Computed properties of Pd4AuSn (C2/m)

The starting structure is a calculated one from the Alexandria database (agm005737006).

Structure relaxed by r2SCAN in our DFT code. Also run on that structure: the hybrid HSE06 (our DFT code). Relaxed separately: PBEsol (our DFT code) and the machine-learned potential PET-OMAD-S.

Computing times, on virtual CPUs of a shared AMD EPYC server
Method | k-points | One run
r2SCAN (our DFT code) | 10×10×7 | 88 s on 1 CPU
r2SCAN (VASP) | 10×10×7 | not given
PBEsol (our DFT code) | 10×10×7 | 64 s on 1 CPU
r2SCAN+D3(BJ)-ATM (our DFT code) | 10×10×7 | 84 s on 1 CPU
HSE06 (our DFT code) | 10×10×7 | 65 s on 8 CPUs
PET-OMAD-S | n/a | under 1 s on 1 CPU
One run is the wall time to compute the 6-atom cell from scratch, at fixed geometry with those k-points, plus any analysis of its bands, orbitals and charges, which differs between methods.

HSE06 tends to make a metal's bands too wide and its moments too large, so a GGA is often nearer to measurement. The density of states is a broadened average over interpolated bands, and can be 20% or more from the value at the Fermi level itself.

The crystal is monoclinic (C2/m). Its primitive cell in POSCAR format:
Pd4AuSn
1.0
4.4303 -1.9704 0.003
4.4303 1.9704 0.003
-1.8005 0 5.5264
Pd Sn Au
4 1 1
Direct
0.3338 0.3338 0.1697
0.6662 0.6662 0.8303
0.3357 0.3357 0.6655
0.6643 0.6643 0.3345
0 0 0.5
0 0 0

Formation energy (eV/atom): r2SCAN gives −0.346, PBEsol gives −0.358, PET-OMAD-S gives −0.360
Volume per atom (Å³): r2SCAN gives 16.08, PBEsol gives 15.71, PET-OMAD-S gives 15.67
Bulk modulus (GPa): PBEsol gives 181, PET-OMAD-S gives 171
Density of states at E_F (states/eV per atom): r2SCAN gives 0.38, HSE06 gives 0.29, PBEsol gives 0.42
Shear modulus (GPa): PBEsol gives 48, PET-OMAD-S gives 47
Debye temperature from elasticity (K): PBEsol gives 258, PET-OMAD-S gives 254
Highest phonon at Γ (cm⁻¹): PBEsol gives 204, PET-OMAD-S gives 200

It has no band gap in r2SCAN. It has none in HSE06 either.

At 0 K, PBEsol finds no imaginary vibration at the zone centre.